Computed properties of Ta2Nb2Ru5Co (P-1)

This crystal was derived from Nb4Ru5Co (C2/m) by replacing 50% of the Nb by Ta in an ordered pattern, then rearranging the Ta and Nb atoms into a pattern of space group P-1.

r2SCAN: meta-GGA DFT (our DFT code), gave the structure
HSE06: hybrid DFT (our DFT code), at the r2SCAN geometry
PBEsol: plane-wave DFT (our DFT code), relaxed for itself

Computing times, on virtual CPUs of a shared AMD EPYC server
Method | k-points | One run
r2SCAN (our DFT code) | 5×5×5 | 2.9 min on 2 CPUs
r2SCAN (GPAW) | 5×5×5 | not given
PBEsol (our DFT code) | 5×5×5 | 2.1 min on 2 CPUs
r2SCAN (our DFT code, second run) | 5×5×5 | 2 min on 2 CPUs
HSE06 (our DFT code) | 5×5×5 | 3.3 min on 16 CPUs
One run is the wall time to compute the 20-atom cell from scratch, at fixed geometry with those k-points, plus any analysis of its bands, orbitals and charges, which differs between methods.

The properties listed below are for a state with no moment on Co. HSE06 tends to make a metal's bands too wide and its moments too large, so a GGA is often nearer to measurement. The density of states is a broadened average over interpolated bands, and can be 20% or more from the value at the Fermi level itself. The k-mesh alone can make changes of about 3% in the density of states, so its trend here is hardly resolved.

The crystal is triclinic, P-1 (No. 2), with a = 6.811 Å, b = 6.812 Å, c = 7.414 Å, α = 64.1°, β = 85.1°, γ = 76.2°. Its sites are Co 1e (1/2, 1/2, 0), 1a (0, 0, 0); Ta 2i (0.533, 0.338, 0.390), 2i (0.122, 0.537, 0.165); Nb 2i (0.033, 0.839, 0.388), 2i (0.620, 0.039, 0.166); Ru 2i (0.250, 0.249, 0.999), 2i (0.291, 0.087, 0.408), 2i (0.209, 0.414, 0.591), 2i (0.377, 0.763, 0.226), 2i (0.876, 0.263, 0.228).

At 0 K, PBEsol finds no imaginary vibration at the zone centre.

Property | r2SCAN | HSE06 | PBEsol
Formation energy (eV/atom) | −0.278 | n/a | −0.247
Volume per atom (Å³) | 15.03 | n/a | 14.78
Bulk modulus (GPa) | n/a | n/a | 268
Density of states within 0.4 eV of E_F (states/eV per atom) | 0.58 | 0.31 | 0.64
Shear modulus (GPa) | n/a | n/a | 102

It has no band gap in r2SCAN. It has none in HSE06 either.